Pb3Sn2S3Se2 (I4mm)

The starting structure is that of PbS (Fm-3m), with 2/5 of the S replaced by Se and 2/5 of the Pb replaced by Sn in one ordered arrangement.

How was it computed?
We optimised the atoms and lattice with plane-wave HSE06 in our DFT code, keeping the symmetry. For comparison we relaxed it with r2SCAN (our DFT code) and the machine-learned potential PET-MAD-S 1.6.

Computing times, on virtual CPUs of a shared Intel Xeon server
Method | k-points | One run
HSE06 (our DFT code) | 6×6×6 | 2.1 min on 8 CPUs
HSE06 (VASP) | 4×4×4 | not given
r2SCAN (our DFT code) | 6×6×6 | 2.4 min on 1 CPU
r2SCAN+rVV10 (our DFT code) | 6×6×6 | 83 s on 1 CPU
sX-LDA (VASP) | 4×4×4 | not given
PET-MAD-S 1.6 | n/a | under 1 s on 1 CPU
One run is the wall time to compute the 10-atom cell from scratch, at fixed geometry with those k-points, plus any analysis of its bands, orbitals and charges, which differs between methods. Semilocal runs correct the energies, forces and stresses of HSE06 (VASP) for a coarse k-mesh, and a single run's time leaves them out.

Spin-orbit coupling is left out of the properties listed below, though the crystal holds Pb. The formation energy's elemental references include the S8 molecule.

Where are the atoms?
The crystal is tetragonal (I4mm). Its primitive cell in POSCAR format:
Pb3Sn2S3Se2
1.0
0 -4.2402 0
-4.2402 0 0
2.1201 -2.1201 -15.1787
S Se Sn Pb
3 2 2 3
Direct
0.9035 0.0965 0.193
0.3079 0.6921 0.3842
0.1028 0.8972 0.7945
0.704 0.296 0.5919
0.5 0.5 0
0.993 0.007 0.014
0.3965 0.6035 0.207
0.8011 0.1989 0.3978
0.1945 0.8055 0.611
0.5967 0.4033 0.8065

What does the calculation predict?
Property | HSE06 | r2SCAN | PET-MAD-S 1.6
Band gap (eV) | 0.45 | 0.32 | n/a
Formation energy (eV/atom) | −0.488 | −0.567 | −0.577
Volume per atom (Å³) | 27.29 | 27.34 | 27.28
Harmonic-mean electron mass (m_e) | n/a | 0.563 | n/a
Harmonic-mean hole mass (m_e) | n/a | 0.18 | n/a
Highest TO phonon at Γ (cm⁻¹) | n/a | n/a | 223

In HSE06 the valence edge is mainly Sn s and Se p. PBEsol in our DFT code disagrees on the band gap, giving 0.00 eV.

What is known of its stability?
The polar vibrations of monochalcogenides of Ge, Sn or Pb are sensitive to the pseudopotential, the basis and, with a narrow gap or none, the k-mesh. Under one functional, two programs can differ on them by tens of cm⁻¹, and even on whether the cell is stable, so a difference between methods needn't come from the functional. At 0 K, PBEsol in our DFT code finds it unstable, with imaginary vibration at the zone centre (down to 56i cm⁻¹).